Relaxed structures: InAlTe2

In InAlTe2, every Te atom was replaced by S or Se. Each began in the structure of InAlTe2, and the atoms and the lattice relaxed within its symmetry.

InAlTe2 (I-42d), unstable to distortion according to a learned potential, relaxed in PBEsol (VASP):
{"group": "I-42d", "cell": {"a": 7.755, "c": 8.448}, "sites": [["Al", "4b", 0, 0, 0.5], ["In", "4a", 0, 0, 0], ["Te", "8d", 0.1833, 0.25, 0.625]]}

InAlTe2 (I-42d), unstable to distortion according to a learned potential, relaxed in r2SCAN (VASP):
{"group": "I-42d", "cell": {"a": 7.785, "c": 9.022}, "sites": [["Al", "4b", 0, 0, 0.5], ["In", "4a", 0, 0, 0], ["Te", "8d", 0.1745, 0.25, 0.625]]}

InAlTe2 (I-42d), unstable to distortion according to a learned potential, relaxed in LDA (GPAW):
{"group": "I-42d", "cell": {"a": 7.66, "c": 8.29}, "sites": [["Al", "4b", 0, 0, 0.5], ["In", "4a", 0, 0, 0], ["Te", "8d", 0.1864, 0.25, 0.625]]}

InAlS2 (I-42d), unstable to distortion according to a learned potential, relaxed in PBEsol (VASP):
{"group": "I-42d", "cell": {"a": 6.877, "c": 7.966}, "sites": [["Al", "4b", 0, 0, 0.5], ["In", "4a", 0, 0, 0], ["S", "8d", 0.1573, 0.25, 0.625]]}

InAlS2 (I-42d), unstable to distortion according to a learned potential, relaxed in r2SCAN (VASP):
{"group": "I-42d", "cell": {"a": 6.871, "c": 8.398}, "sites": [["Al", "4b", 0, 0, 0.5], ["In", "4a", 0, 0, 0], ["S", "8d", 0.1487, 0.25, 0.625]]}

InAlS2 (I-42d), unstable to distortion according to a learned potential, relaxed in LDA (GPAW) (doubtful: it relaxed to a cell whose proportions differ from the given one's by over 8%):
{"group": "I-42d", "cell": {"a": 6.821, "c": 7.763}, "sites": [["Al", "4b", 0, 0, 0.5], ["In", "4a", 0, 0, 0], ["S", "8d", 0.1613, 0.25, 0.625]]}

InAlSe2 (I-42d), unstable to distortion according to a learned potential, relaxed in PBEsol (VASP):
{"group": "I-42d", "cell": {"a": 7.219, "c": 8.101}, "sites": [["Al", "4b", 0, 0, 0.5], ["In", "4a", 0, 0, 0], ["Se", "8d", 0.1689, 0.25, 0.625]]}

InAlSe2 (I-42d), unstable to distortion according to a learned potential, relaxed in r2SCAN (VASP):
{"group": "I-42d", "cell": {"a": 7.22, "c": 8.57}, "sites": [["Al", "4b", 0, 0, 0.5], ["In", "4a", 0, 0, 0], ["Se", "8d", 0.16, 0.25, 0.625]]}

InAlSe2 (I-42d), unstable to distortion according to a learned potential, relaxed in LDA (GPAW):
{"group": "I-42d", "cell": {"a": 7.147, "c": 7.923}, "sites": [["Al", "4b", 0, 0, 0.5], ["In", "4a", 0, 0, 0], ["Se", "8d", 0.1722, 0.25, 0.625]]}
